Relaxed structures: Ni3Ge

One point defect at a time was put into Ni3Ge: Ni vacancy; Ge-on-Ni antisite; Ni-on-Ge antisite. The perfect cell has 24 atoms. Its lattice was held, and the atoms relaxed.

A neutral Ni vacancy in Ni3Ge (P63/mmc), 24-atom cell, relaxed in r2SCAN:
23
Lattice="5.0226 0 4.0399 -2.5113 4.3497 4.0399 -2.5113 -4.3497 4.0399" pbc="T T T"
Ni 0.003 1.43 3.04
Ni 1.231 -0.752 3.069
Ni -1.244 -0.743 3.082
Ge 2.492 -1.439 5.05
Ni 1.254 0.718 5.041
Ge 0 2.906 5.05
Ni -1.254 -3.604 5.068
Ge -2.492 -1.439 5.05
Ni -1.254 0.718 5.059
Ni 3.774 0.718 5.059
Ni -2.54 2.911 5.06
Ge 0.011 -2.882 7.042
Ni -1.231 -0.752 7.031
Ni 1.244 -0.743 7.018
Ni 2.511 -2.9 7.07
Ni -3.766 -0.714 7.087
Ni -0.003 1.43 7.06
Ge -2.522 1.468 7.098
Ge 2.511 1.452 7.07
Ni 1.255 3.636 7.053
Ni 0.029 -1.439 9.079
Ni -1.257 0.746 9.072
Ni 1.249 0.718 9.08

A neutral Ni vacancy in Ni3Ge (P63/mmc), 24-atom cell, relaxed in PBEsol:
23
Lattice="5.0133 0 4.0286 -2.5066 4.3416 4.0286 -2.5066 -4.3416 4.0286" pbc="T T T"
Ni 0.003 1.427 3.031
Ni -1.241 -0.74 3.07
Ni 1.227 -0.748 3.059
Ge -2.482 -1.438 5.036
Ge 2.482 -1.438 5.036
Ni -1.249 0.716 5.044
Ni 1.249 0.716 5.028
Ni 3.767 0.716 5.044
Ni -2.533 2.905 5.046
Ge 0 2.901 5.036
Ni -1.254 -3.6 5.053
Ge 0.01 -2.874 7.018
Ni -1.227 -0.748 7.012
Ni 1.241 -0.74 7.001
Ni -0.003 1.427 7.04
Ni 1.253 3.629 7.035
Ni 2.507 -2.896 7.05
Ni -3.759 -0.712 7.065
Ge 2.507 1.449 7.05
Ge -2.517 1.468 7.082
Ni -1.253 0.741 9.047
Ni 0.027 -1.437 9.054
Ni 1.247 0.716 9.056

A neutral Ni vacancy in Ni3Ge (P63/mmc), 24-atom cell, relaxed in r2SCAN+rVV10:
23
Lattice="5.0053 0 4.0289 -2.5026 4.3347 4.0289 -2.5026 -4.3347 4.0289" pbc="T T T"
Ni 0.002 1.425 3.032
Ni -1.239 -0.74 3.073
Ni 1.226 -0.748 3.06
Ge -2.48 -1.435 5.036
Ge 2.48 -1.435 5.036
Ni -1.247 0.713 5.045
Ni 1.247 0.713 5.027
Ni 3.761 0.716 5.045
Ni -2.53 2.901 5.046
Ge 0 2.896 5.036
Ni -1.25 -3.591 5.054
Ge 0.01 -2.871 7.021
Ni -1.226 -0.748 7.012
Ni 1.239 -0.74 6.999
Ni -0.002 1.425 7.04
Ni 1.25 3.624 7.034
Ni 2.503 -2.891 7.051
Ni -3.753 -0.711 7.067
Ge 2.503 1.447 7.051
Ge -2.513 1.464 7.08
Ni -1.253 0.744 9.047
Ni 0.027 -1.434 9.055
Ni 1.245 0.716 9.056

A neutral Ge-on-Ni antisite in Ni3Ge (P63/mmc), 24-atom cell, relaxed in r2SCAN:
24
Lattice="5.0226 0 4.0399 -2.5113 4.3497 4.0399 -2.5113 -4.3497 4.0399" pbc="T T T"
Ni 0.004 1.435 3.042
Ni -1.251 -0.796 3.075
Ni 1.253 -0.747 3.051
Ge 2.679 -1.494 5.041
Ge 0 -1.24 5.05
Ni -1.282 0.743 5.014
Ni -2.457 2.924 5.047
Ge 0 2.925 5.05
Ni -1.215 -3.494 5.058
Ge -2.679 -1.494 5.059
Ni 1.282 0.743 5.086
Ni 3.779 0.684 5.096
Ni 1.251 -0.796 7.025
Ni -1.253 -0.747 7.049
Ge -2.516 1.37 6.962
Ni 1.255 3.629 7.048
Ni 2.511 -2.94 7.07
Ni -3.766 -0.72 7.092
Ni -0.004 1.435 7.058
Ge 2.511 1.446 7.07
Ge 0.005 -2.98 7.178
Ni 1.243 0.684 9.044
Ni -0.054 -1.426 9.093
Ni -1.296 0.855 9.081

A neutral Ge-on-Ni antisite in Ni3Ge (P63/mmc), 24-atom cell, relaxed in PBEsol:
24
Lattice="5.0133 0 4.0286 -2.5066 4.3416 4.0286 -2.5066 -4.3416 4.0286" pbc="T T T"
Ni 1.251 -0.744 3.042
Ni 0.008 1.432 3.032
Ni -1.249 -0.788 3.065
Ni -1.215 -3.499 5.043
Ge -2.672 -1.49 5.045
Ge 2.672 -1.49 5.027
Ge 0 -1.242 5.036
Ni -1.278 0.743 4.999
Ni -2.455 2.919 5.034
Ge 0 2.918 5.036
Ni 1.278 0.743 5.072
Ni 3.775 0.683 5.081
Ge -2.513 1.367 6.943
Ni 1.249 -0.788 7.007
Ni -1.251 -0.744 7.029
Ni -0.008 1.432 7.039
Ni 1.255 3.623 7.029
Ni 2.507 -2.93 7.05
Ni -3.762 -0.719 7.071
Ge 2.507 1.445 7.05
Ge 0.006 -2.975 7.157
Ni 1.239 0.683 9.019
Ni -0.051 -1.423 9.066
Ni -1.292 0.842 9.058

A neutral Ge-on-Ni antisite in Ni3Ge (P63/mmc), 24-atom cell, relaxed in r2SCAN+rVV10:
24
Lattice="5.0053 0 4.0289 -2.5026 4.3347 4.0289 -2.5026 -4.3347 4.0289" pbc="T T T"
Ni 1.248 -0.745 3.042
Ni 0.004 1.429 3.034
Ni -1.247 -0.791 3.065
Ni -1.212 -3.486 5.045
Ge -2.667 -1.486 5.046
Ge 2.667 -1.486 5.026
Ge 0 -1.242 5.036
Ni -1.277 0.738 5.001
Ni -2.449 2.914 5.033
Ge 0 2.914 5.036
Ni 1.277 0.738 5.071
Ni 3.768 0.684 5.081
Ge -2.507 1.366 6.944
Ni 1.247 -0.791 7.007
Ni -1.248 -0.745 7.03
Ni -0.004 1.429 7.038
Ni 1.252 3.617 7.029
Ni 2.503 -2.929 7.051
Ni -3.754 -0.717 7.072
Ge 2.503 1.442 7.051
Ge 0.005 -2.968 7.157
Ni 1.237 0.684 9.02
Ni -0.053 -1.42 9.068
Ni -1.291 0.849 9.056

A neutral Ni-on-Ge antisite in Ni3Ge (P63/mmc), 24-atom cell, spin-polarized, relaxed in r2SCAN:
{"group": "R32", "cell": {"a": 8.699, "c": 12.12}, "sites": [["Ge", "6c", 0, 0, 0.165], ["Ge", "9d", 0, 0.3358, 0], ["Ni", "3b", 0, 0, 0.5], ["Ni", "9d", 0, 0.8318, 0], ["Ni", "9e", 0, 0.4997, 0.5], ["Ni", "18f", 0.0006, 0.8342, 0.3322], ["Ni", "18f", 0.0036, 0.5041, 0.1673]]}

A neutral Ni-on-Ge antisite in Ni3Ge (P63/mmc), 24-atom cell, spin-polarized, relaxed in PBEsol:
{"group": "R32", "cell": {"a": 8.683, "c": 12.086}, "sites": [["Ge", "6c", 0, 0, 0.1652], ["Ge", "9d", 0, 0.3358, 0], ["Ni", "3b", 0, 0, 0.5], ["Ni", "9d", 0, 0.8317, 0], ["Ni", "9e", 0, 0.5005, 0.5], ["Ni", "18f", 0.0005, 0.8342, 0.3325], ["Ni", "18f", 0.0034, 0.5036, 0.1672]]}

A neutral Ni-on-Ge antisite in Ni3Ge (P63/mmc), 24-atom cell, spin-polarized, relaxed in r2SCAN+rVV10:
{"group": "R32", "cell": {"a": 8.669, "c": 12.087}, "sites": [["Ge", "6c", 0, 0, 0.1651], ["Ge", "9d", 0, 0.3356, 0], ["Ni", "3b", 0, 0, 0.5], ["Ni", "9d", 0, 0.8318, 0], ["Ni", "9e", 0, 0.4999, 0.5], ["Ni", "18f", 0.0005, 0.8342, 0.3323], ["Ni", "18f", 0.0035, 0.504, 0.1673]]}
